Relaxed structures: Sr2TaNO3

In Sr2TaNO3, every Sr atom was replaced by Ca or Ba. Each began in the structure of Sr2TaNO3, and the atoms and the lattice relaxed within its symmetry.

Sr2TaNO3 (Cmcm), relaxed in OFR2 (VASP):
{"group": "Cmcm", "cell": {"a": 12.447, "b": 5.774, "c": 5.716}, "sites": [["N", "4b", 0, 0.5, 0], ["O", "4a", 0, 0, 0], ["O", "8g", 0.1613, 0.2228, 0.25], ["Sr", "8g", 0.1441, 0.2307, 0.75], ["Ta", "4c", 0, 0.2666, 0.25]]}

Ca2TaNO3 (Cmcm), unstable to distortion according to a learned potential, relaxed in PBEsol (our DFT code):
{"group": "Cmcm", "cell": {"a": 11.496, "b": 5.782, "c": 5.675}, "sites": [["Ca", "8g", 0.1436, 0.2063, 0.75], ["N", "4b", 0, 0.5, 0], ["O", "4a", 0, 0, 0], ["O", "8g", 0.17, 0.1995, 0.25], ["Ta", "4c", 0, 0.2694, 0.25]]}

Ca2TaNO3 (Cmcm), unstable to distortion according to a learned potential, relaxed in r2SCAN (our DFT code):
{"group": "Cmcm", "cell": {"a": 11.581, "b": 5.792, "c": 5.68}, "sites": [["Ca", "8g", 0.144, 0.2061, 0.75], ["N", "4b", 0, 0.5, 0], ["O", "4a", 0, 0, 0], ["O", "8g", 0.1693, 0.2021, 0.25], ["Ta", "4c", 0, 0.2704, 0.25]]}

Ca2TaNO3 (Cmcm), unstable to distortion according to a learned potential, relaxed in OFR2 (VASP):
{"group": "Cmcm", "cell": {"a": 11.54, "b": 5.786, "c": 5.676}, "sites": [["Ca", "8g", 0.1436, 0.2079, 0.75], ["N", "4b", 0, 0.5, 0], ["O", "4a", 0, 0, 0], ["O", "8g", 0.17, 0.1997, 0.25], ["Ta", "4c", 0, 0.2687, 0.25]]}

Ba2TaNO3 (Cmcm), relaxed in PBEsol (our DFT code):
{"group": "Cmcm", "cell": {"a": 13.237, "b": 5.829, "c": 5.791}, "sites": [["Ba", "8g", 0.145, 0.2391, 0.75], ["N", "4b", 0, 0.5, 0], ["O", "4a", 0, 0, 0], ["O", "8g", 0.1519, 0.2361, 0.25], ["Ta", "4c", 0, 0.2677, 0.25]]}

Ba2TaNO3 (Cmcm), relaxed in r2SCAN (our DFT code):
{"group": "Cmcm", "cell": {"a": 13.396, "b": 5.853, "c": 5.817}, "sites": [["Ba", "8g", 0.1454, 0.2385, 0.75], ["N", "4b", 0, 0.5, 0], ["O", "4a", 0, 0, 0], ["O", "8g", 0.1504, 0.2385, 0.25], ["Ta", "4c", 0, 0.2694, 0.25]]}

Ba2TaNO3 (Cmcm), relaxed in OFR2 (VASP):
{"group": "Cmcm", "cell": {"a": 13.262, "b": 5.835, "c": 5.801}, "sites": [["Ba", "8g", 0.1454, 0.2392, 0.75], ["N", "4b", 0, 0.5, 0], ["O", "4a", 0, 0, 0], ["O", "8g", 0.1522, 0.2364, 0.25], ["Ta", "4c", 0, 0.2675, 0.25]]}

Ca2TaNO3 (Cmcm), held on the lattice of Sr2TaNO3, relaxed in HSE06 (our DFT code):
{"group": "Cmcm", "cell": {"a": 12.452, "b": 5.78, "c": 5.72}, "sites": [["Ca", "8g", 0.1449, 0.205, 0.75], ["N", "4b", 0, 0.5, 0], ["O", "4a", 0, 0, 0], ["O", "8g", 0.1625, 0.2091, 0.25], ["Ta", "4c", 0, 0.2701, 0.25]]}

Ca2TaNO3 (Cmcm), held on the lattice of Sr2TaNO3, relaxed in PBEsol (our DFT code):
{"group": "Cmcm", "cell": {"a": 12.383, "b": 5.769, "c": 5.706}, "sites": [["Ca", "8g", 0.145, 0.2058, 0.75], ["N", "4b", 0, 0.5, 0], ["O", "4a", 0, 0, 0], ["O", "8g", 0.1637, 0.207, 0.25], ["Ta", "4c", 0, 0.2687, 0.25]]}

Ca2TaNO3 (Cmcm), held on the lattice of Sr2TaNO3, relaxed in r2SCAN (our DFT code):
{"group": "Cmcm", "cell": {"a": 12.503, "b": 5.778, "c": 5.719}, "sites": [["Ca", "8g", 0.145, 0.2061, 0.75], ["N", "4b", 0, 0.5, 0], ["O", "4a", 0, 0, 0], ["O", "8g", 0.1628, 0.2095, 0.25], ["Ta", "4c", 0, 0.2698, 0.25]]}

Ca2TaNO3 (Cmcm), held on the lattice of Sr2TaNO3, relaxed in OFR2 (VASP):
{"group": "Cmcm", "cell": {"a": 12.447, "b": 5.774, "c": 5.716}, "sites": [["Ca", "8g", 0.1451, 0.2077, 0.75], ["N", "4b", 0, 0.5, 0], ["O", "4a", 0, 0, 0], ["O", "8g", 0.1637, 0.2078, 0.25], ["Ta", "4c", 0, 0.2681, 0.25]]}
